Relaxed structures: TaNbMo2Se8

In a sheet of TaNbMo2Se8, every Nb atom was replaced by Ti, V, Zr or W. Each began in the structure of TaNbMo2Se8, and the atoms and the in-plane lattice relaxed within its symmetry.

A sheet of TaTiMo2Se8, relaxed in PBE:
12
Lattice="0 6.7815 0 -5.9312 -3.3907 0 0 0 16.3392" pbc="T T F"
Se -3.444 -1.695 6.53
Se -0.511 -0.018 6.497
Se -3.451 1.695 6.537
Se -0.511 3.408 6.497
Ta -5.492 -1.695 8.17
Mo -2.464 0.015 8.17
Ti -5.483 1.695 8.17
Mo -2.464 3.376 8.17
Se -3.444 -1.695 9.809
Se -0.511 -0.018 9.842
Se -3.451 1.695 9.802
Se -0.511 3.408 9.842

A sheet of TaVMo2Se8, spin-polarized, relaxed in PBE:
12
Lattice="0 6.7233 0 -5.8517 -3.3617 0 0 0 16.331" pbc="T T F"
Se -3.397 -1.681 6.49
Se -0.49 -0.045 6.518
Se -3.449 1.681 6.548
Se -0.49 3.407 6.518
Ta -5.374 -1.681 8.166
Mo -2.443 -0.005 8.166
V -5.397 1.681 8.166
Mo -2.443 3.367 8.166
Se -3.397 -1.681 9.841
Se -0.49 -0.045 9.813
Se -3.449 1.681 9.783
Se -0.49 3.407 9.813

A sheet of ZrTaMo2Se8, relaxed in PBE:
12
Lattice="0 6.9039 0 -6.0092 -3.452 0 0 0 16.3767" pbc="T T F"
Se -0.55 0.041 6.479
Se -3.429 1.726 6.52
Se -0.55 3.411 6.479
Se -3.488 -1.726 6.588
Ta -5.604 -1.726 8.188
Mo -2.483 0.04 8.188
Zr -5.549 1.726 8.188
Mo -2.483 3.412 8.188
Se -3.488 -1.726 9.789
Se -0.55 0.041 9.898
Se -3.429 1.726 9.856
Se -0.55 3.411 9.898

A sheet of TaWMo2Se8, relaxed in PBE:
12
Lattice="0 6.728 0 -5.826 -3.364 0 0 0 16.3571" pbc="T T F"
Se -3.385 -1.682 6.498
Se -0.505 -0.02 6.508
Se -3.407 1.682 6.521
Se -0.505 3.384 6.508
Ta -5.337 -1.682 8.179
Mo -2.443 -0.005 8.179
W -5.344 1.682 8.179
Mo -2.443 3.369 8.179
Se -0.505 -0.02 9.85
Se -3.407 1.682 9.836
Se -0.505 3.384 9.85
Se -3.385 -1.682 9.859
